Relaxed structures: Zr3NbO8

In Zr3NbO8, every Nb atom was replaced by Si, Ge or Hf. Each began in the structure of Zr3NbO8, and the atoms and the lattice relaxed within its symmetry.

Zr3GeO8 (Pmmm), unstable to distortion according to a learned potential, relaxed in PBEsol (VASP):
{"group": "Pmmm", "cell": {"a": 3.543, "b": 5.01, "c": 7.067}, "sites": [["Ge", "1h", 0.5, 0.5, 0.5], ["O", "2m", 0, 0.2476, 0], ["O", "2n", 0, 0.2636, 0.5], ["O", "4v", 0.5, 0.2563, 0.2609], ["Zr", "1f", 0.5, 0.5, 0], ["Zr", "2q", 0, 0, 0.2562]]}

Zr3GeO8 (Pmmm), held on the lattice of Zr3NbO8, relaxed in r2SCAN (VASP):
{"group": "Pmmm", "cell": {"a": 3.585, "b": 5.05, "c": 7.172}, "sites": [["Ge", "1h", 0.5, 0.5, 0.5], ["O", "2m", 0, 0.2476, 0], ["O", "2n", 0, 0.263, 0.5], ["O", "4v", 0.5, 0.2567, 0.2619], ["Zr", "1f", 0.5, 0.5, 0], ["Zr", "2q", 0, 0, 0.2573]]}

Zr3GeO8 (Pmmm), held on the lattice of Zr3NbO8, relaxed in PBEsol (VASP):
{"group": "Pmmm", "cell": {"a": 3.569, "b": 5.023, "c": 7.133}, "sites": [["Ge", "1h", 0.5, 0.5, 0.5], ["O", "2m", 0, 0.2477, 0], ["O", "2n", 0, 0.2626, 0.5], ["O", "4v", 0.5, 0.2559, 0.2605], ["Zr", "1f", 0.5, 0.5, 0], ["Zr", "2q", 0, 0, 0.2561]]}
